Relaxed structures: Sc3Zn2In

In Sc3Zn2In, one Sc atom in 12 (8-fold site) was replaced by Ti, Nb or W. All runs used one cell of 24 atoms, in which the atoms and the lattice relaxed.

Sc3Zn2In (P4/mmm), relaxed in HSE06:
{"group": "P4/mmm", "cell": {"a": 3.354, "c": 10.664}, "sites": [["In", "1d", 0.5, 0.5, 0.5], ["Sc", "1a", 0, 0, 0], ["Sc", "2g", 0, 0, 0.3126], ["Zn", "2h", 0.5, 0.5, 0.151]]}

Ti substituting for Sc (8-fold site) in Sc3Zn2In (P4/mmm), 1 in 12, spin-polarized, relaxed in r2SCAN:
{"group": "I4/mmm", "cell": {"a": 6.609, "c": 21.385}, "sites": [["In", "8f", 0.25, 0.25, 0.25], ["Sc", "2b", 0, 0, 0.5], ["Sc", "4c", 0, 0.5, 0], ["Sc", "4e", 0, 0, 0.1537], ["Sc", "4e", 0, 0, 0.3466], ["Sc", "8g", 0, 0.5, 0.155], ["Ti", "2a", 0, 0, 0], ["Zn", "16m", 0.2457, 0.2457, 0.0735]]}

Ti substituting for Sc (8-fold site) in Sc3Zn2In (P4/mmm), 1 in 12, spin-polarized, relaxed in PBEsol:
{"group": "I4/mmm", "cell": {"a": 6.585, "c": 20.916}, "sites": [["In", "8f", 0.25, 0.25, 0.25], ["Sc", "2b", 0, 0, 0.5], ["Sc", "4c", 0, 0.5, 0], ["Sc", "4e", 0, 0, 0.1555], ["Sc", "4e", 0, 0, 0.3471], ["Sc", "8g", 0, 0.5, 0.1553], ["Ti", "2a", 0, 0, 0], ["Zn", "16m", 0.2432, 0.2432, 0.0734]]}

Ti substituting for Sc (8-fold site) in Sc3Zn2In (P4/mmm), 1 in 12, spin-polarized, relaxed in HSE06:
{"group": "I4/mmm", "cell": {"a": 6.639, "c": 21.498}, "sites": [["In", "8f", 0.25, 0.25, 0.25], ["Sc", "2b", 0, 0, 0.5], ["Sc", "4c", 0, 0.5, 0], ["Sc", "4e", 0, 0, 0.1534], ["Sc", "4e", 0, 0, 0.3451], ["Sc", "8g", 0, 0.5, 0.1558], ["Ti", "2a", 0, 0, 0], ["Zn", "16m", 0.2482, 0.2482, 0.0744]]}

Nb substituting for Sc (8-fold site) in Sc3Zn2In (P4/mmm), 1 in 12, relaxed in r2SCAN:
{"group": "I4/mmm", "cell": {"a": 6.683, "c": 20.875}, "sites": [["In", "8f", 0.25, 0.25, 0.25], ["Nb", "2a", 0, 0, 0], ["Sc", "2b", 0, 0, 0.5], ["Sc", "4c", 0, 0.5, 0], ["Sc", "4e", 0, 0, 0.1539], ["Sc", "4e", 0, 0, 0.3461], ["Sc", "8g", 0, 0.5, 0.1558], ["Zn", "16m", 0.2479, 0.2479, 0.0741]]}

Nb substituting for Sc (8-fold site) in Sc3Zn2In (P4/mmm), 1 in 12, relaxed in PBEsol:
{"group": "I4/mmm", "cell": {"a": 6.623, "c": 20.669}, "sites": [["In", "8f", 0.25, 0.25, 0.25], ["Nb", "2a", 0, 0, 0], ["Sc", "2b", 0, 0, 0.5], ["Sc", "4c", 0, 0.5, 0], ["Sc", "4e", 0, 0, 0.1542], ["Sc", "4e", 0, 0, 0.3459], ["Sc", "8g", 0, 0.5, 0.1558], ["Zn", "16m", 0.2479, 0.2479, 0.0744]]}

Nb substituting for Sc (8-fold site) in Sc3Zn2In (P4/mmm), 1 in 12, relaxed in HSE06:
{"group": "I4/mmm", "cell": {"a": 6.717, "c": 20.905}, "sites": [["In", "8f", 0.25, 0.25, 0.25], ["Nb", "2a", 0, 0, 0], ["Sc", "2b", 0, 0, 0.5], ["Sc", "4c", 0, 0.5, 0], ["Sc", "4e", 0, 0, 0.1545], ["Sc", "4e", 0, 0, 0.3455], ["Sc", "8g", 0, 0.5, 0.1567], ["Zn", "16m", 0.2476, 0.2476, 0.0743]]}

W substituting for Sc (8-fold site) in Sc3Zn2In (P4/mmm), 1 in 12, relaxed in r2SCAN:
{"group": "I4/mmm", "cell": {"a": 6.653, "c": 20.828}, "sites": [["In", "8f", 0.25, 0.25, 0.25], ["Sc", "2b", 0, 0, 0.5], ["Sc", "4c", 0, 0.5, 0], ["Sc", "4e", 0, 0, 0.1518], ["Sc", "4e", 0, 0, 0.3477], ["Sc", "8g", 0, 0.5, 0.1561], ["W", "2a", 0, 0, 0], ["Zn", "16m", 0.2441, 0.2441, 0.0725]]}

W substituting for Sc (8-fold site) in Sc3Zn2In (P4/mmm), 1 in 12, relaxed in PBEsol:
{"group": "I4/mmm", "cell": {"a": 6.594, "c": 20.632}, "sites": [["In", "8f", 0.25, 0.25, 0.25], ["Sc", "2b", 0, 0, 0.5], ["Sc", "4c", 0, 0.5, 0], ["Sc", "4e", 0, 0, 0.1526], ["Sc", "4e", 0, 0, 0.3475], ["Sc", "8g", 0, 0.5, 0.1561], ["W", "2a", 0, 0, 0], ["Zn", "16m", 0.2442, 0.2442, 0.0729]]}

W substituting for Sc (8-fold site) in Sc3Zn2In (P4/mmm), 1 in 12, relaxed in HSE06:
{"group": "I4/mmm", "cell": {"a": 6.689, "c": 20.848}, "sites": [["In", "8f", 0.25, 0.25, 0.25], ["Sc", "2b", 0, 0, 0.5], ["Sc", "4c", 0, 0.5, 0], ["Sc", "4e", 0, 0, 0.1523], ["Sc", "4e", 0, 0, 0.3469], ["Sc", "8g", 0, 0.5, 0.1571], ["W", "2a", 0, 0, 0], ["Zn", "16m", 0.2442, 0.2442, 0.0729]]}
